Relaxed structures: NbPdZn2

The outermost plane of Nb on both faces of a (110) film of NbPdZn2 was replaced by Ti, Ta or W. The film has 16 atoms in its cell. They relaxed, at the in-plane lattice that an earlier step gave it.

A (110) film of NbPdZn2, about 8 Å thick (on the ordered crystal's own axes), relaxed in PBEsol:
16
Lattice="7.1097 0 0 0 4.0592 0 0 0 19.0893" pbc="T T F"
Zn 1.949 0 6.45
Zn 5.161 0 6.45
Pd 3.555 2.03 6.51
Nb 0 2.03 6.632
Nb 0 0 8.47
Pd 3.555 0 8.536
Zn 1.932 2.03 8.527
Zn 5.177 2.03 8.527
Zn 1.932 0 10.562
Zn 5.177 0 10.562
Nb 0 2.03 10.619
Pd 3.555 2.03 10.553
Nb 0 0 12.457
Pd 3.555 0 12.58
Zn 1.949 2.03 12.64
Zn 5.161 2.03 12.64

A (110) film of NbPdZn2, about 8 Å thick (on the ordered crystal's own axes), with Ti for the outermost Nb, spin-polarized, relaxed in PBEsol:
16
Lattice="7.1097 0 0 0 4.0592 0 0 0 19.1901" pbc="T T F"
Zn 1.954 0 6.556
Zn 5.155 0 6.556
Pd 3.555 2.03 6.581
Ti 0 2.03 6.677
Nb 0 0 8.538
Pd 3.555 0 8.611
Zn 1.915 2.03 8.569
Zn 5.195 2.03 8.569
Zn 1.915 0 10.621
Zn 5.195 0 10.621
Pd 3.555 2.03 10.579
Nb 0 2.03 10.652
Ti 0 0 12.513
Pd 3.555 0 12.609
Zn 1.954 2.03 12.634
Zn 5.155 2.03 12.634

A (110) film of NbPdZn2, about 8 Å thick (on the ordered crystal's own axes), with Ta for the outermost Nb, relaxed in PBEsol:
16
Lattice="7.1097 0 0 0 4.0592 0 0 0 19.1901" pbc="T T F"
Zn 1.942 0 6.494
Zn 5.167 0 6.494
Pd 3.555 2.03 6.546
Ta 0 2.03 6.696
Nb 0 0 8.516
Pd 3.555 0 8.583
Zn 1.94 2.03 8.572
Zn 5.17 2.03 8.572
Zn 1.94 0 10.618
Zn 5.17 0 10.618
Pd 3.555 2.03 10.607
Nb 0 2.03 10.674
Ta 0 0 12.494
Pd 3.555 0 12.644
Zn 1.942 2.03 12.696
Zn 5.167 2.03 12.696

A (110) film of NbPdZn2, about 8 Å thick (on the ordered crystal's own axes), with W for the outermost Nb, relaxed in PBEsol:
16
Lattice="7.1097 0 0 0 4.0592 0 0 0 19.1901" pbc="T T F"
Zn 1.899 0 6.478
Zn 5.21 0 6.478
Pd 3.555 2.03 6.535
W 0 2.03 6.823
Nb 0 0 8.496
Pd 3.555 0 8.548
Zn 1.962 2.03 8.597
Zn 5.148 2.03 8.597
Zn 1.962 0 10.593
Zn 5.148 0 10.593
Pd 3.555 2.03 10.642
Nb 0 2.03 10.694
W 0 0 12.367
Pd 3.555 0 12.655
Zn 1.899 2.03 12.712
Zn 5.21 2.03 12.712
